ZrTi2N3 (P2/m)

The starting structure is that of TiN (Fm-3m), with 1/3 of the Ti replaced by Zr in one ordered arrangement.

PBEsol: plane-wave DFT (VASP), gave the structure
PET-OMAD-S: machine-learned potential, relaxed for itself

Computing times, on virtual CPUs of a shared server
Method | k-points | One run
PBEsol (VASP) | 6×10×4 | 2.5 min on 4 CPUs
PET-OMAD-S | n/a | under 1 s on 1 CPU
One run is the wall time to compute the 12-atom cell from scratch, at fixed geometry with those k-points, plus any analysis of its bands, orbitals and charges, which differs between methods.

The density of states is a broadened average over interpolated bands, and can be 20% or more from the value at the Fermi level itself.

The crystal is monoclinic (P2/m). Its primitive cell in POSCAR format:
ZrTi2N3
1.0
0 -0.0118 5.3157
-3.0703 0 0
0 -7.514 0
N Ti Zr
6 4 2
Direct
0.6576 0 0.1563
0 0 0.5
0.3424 0 0.8437
0.1753 0.5 0.161
0.5 0.5 0.5
0.8247 0.5 0.839
0 0 0
0.3345 0 0.3261
0.6656 0 0.6739
0.5 0.5 0
0.8312 0.5 0.3288
0.1688 0.5 0.6712

At 0 K, PET-OMAD-S finds no imaginary vibration in a supercell of 48 atoms.

Property | PBEsol | PET-OMAD-S
Formation energy (eV/atom) | −1.898 | −1.911
Volume per atom (Å³) | 10.22 | 10.18
Bulk modulus (GPa) | n/a | 260
Density of states within 0.4 eV of E_F (states/eV per atom) | 0.40 | n/a

It has no band gap in PBEsol, and the states at the Fermi level are mainly Ti d.